Relaxed structures: GaP

In GaP, a fraction x of the P atoms was replaced by N. Every composition used one cell of 8 atoms with 4 of these sites, and the atoms and the lattice relaxed.

GaP (F-43m), relaxed in vdW-DF2 (SIESTA):
{"group": "F-43m", "cell": {"a": 5.661}, "sites": [["Ga", "4a", 0, 0, 0], ["P", "4c", 0.25, 0.25, 0.25]]}

Ga4P3N (P-43m), relaxed in r2SCAN+D4 (VASP):
{"group": "P-43m", "cell": {"a": 5.196}, "sites": [["Ga", "4e", 0.2277, 0.2277, 0.7723], ["N", "1a", 0, 0, 0], ["P", "3c", 0, 0.5, 0.5]]}

Ga2PN (P-4m2), relaxed in r2SCAN+D4 (VASP):
{"group": "P-4m2", "cell": {"a": 3.525, "c": 4.93}, "sites": [["Ga", "2g", 0, 0.5, 0.2075], ["N", "1a", 0, 0, 0], ["P", "1c", 0.5, 0.5, 0.5]]}

Ga2PN (P-4m2), relaxed in vdW-DF2 (SIESTA):
{"group": "P-4m2", "cell": {"a": 3.674, "c": 5.175}, "sites": [["Ga", "2g", 0, 0.5, 0.2128], ["N", "1a", 0, 0, 0], ["P", "1c", 0.5, 0.5, 0.5]]}

Ga4PN3 (P-43m), relaxed in r2SCAN+D4 (VASP):
{"group": "P-43m", "cell": {"a": 4.735}, "sites": [["Ga", "4e", 0.2307, 0.2307, 0.2307], ["N", "3d", 0, 0, 0.5], ["P", "1b", 0.5, 0.5, 0.5]]}

GaN (F-43m), relaxed in vdW-DF2 (SIESTA):
{"group": "F-43m", "cell": {"a": 4.662}, "sites": [["Ga", "4a", 0, 0, 0], ["N", "4c", 0.25, 0.25, 0.25]]}
